MgCdZnHgTe4 (Aem2)

This crystal was modelled from MgCdHg2Se4 (Pmm2; itself made from CdHgSe2 by substitution) by replacing Se by Te, then replacing 50% of the Hg by Zn in an ordered pattern.

Method
We optimised the atoms and lattice with plane-wave r2SCAN in VASP, keeping the symmetry. We then ran the hybrid r2SCANh (VASP) on the result. For comparison we relaxed it with PBE (VASP).

Computing times, on virtual CPUs of a shared server
Method | k-points | One run
r2SCAN (VASP) | 4×4×3 | not given
r2SCAN (GPAW) | 4×4×3 | 9.5 min on 8 CPUs
PBE (VASP) | 4×4×3 | not given
GLLB-SC (GPAW) | 4×4×3 | 3.4 min on 4 CPUs
r2SCANh (VASP) | 2×2×2 | not given
One run is the wall time to compute the 16-atom cell from scratch, at fixed geometry with those k-points, plus any analysis of its bands, orbitals and charges, which differs between methods.

Spin-orbit coupling is left out of the properties listed below, though the crystal holds Hg and Te.

Structure
Orthorhombic, Aem2 (No. 39), with a = 9.087 Å, b = 9.097 Å, c = 12.825 Å
Mg 4a (0, 0, 0.0009)
Te 8d (0.246, 0.013, 0.8715), 4c (0.015, 1/4, 0.6261), 4c (0.512, 1/4, 0.1305)
Cd 4b (1/2, 0, 0.4993)
Zn 4c (0.250, 1/4, 0.7504)
Hg 4c (0.247, 1/4, 0.2498)

Mg has 4 Te at 2.79 Å; Zn has 4 Te at 2.66 Å; Cd has 4 Te at 2.83 Å.

Properties
Band gap (eV): r2SCAN gives 1.13, r2SCANh gives 1.63, PBE gives 0.61
Formation energy (eV/atom): r2SCAN gives −0.586, PBE gives −0.481
Volume per atom (Å³): r2SCAN gives 33.13, PBE gives 34.12
Harmonic-mean electron mass (m_e): r2SCAN gives 0.102, PBE gives 0.062
Harmonic-mean hole mass (m_e): r2SCAN gives 0.23, PBE gives 0.16

In r2SCAN the gap is direct in this ordered cell; the valence edge is mainly Te p; the conduction edge is mainly Te s and Hg s.

Stability
At 0 K, the machine-learned potential PET-MAD-S 1.6 finds no imaginary vibration in a supercell of 64 atoms.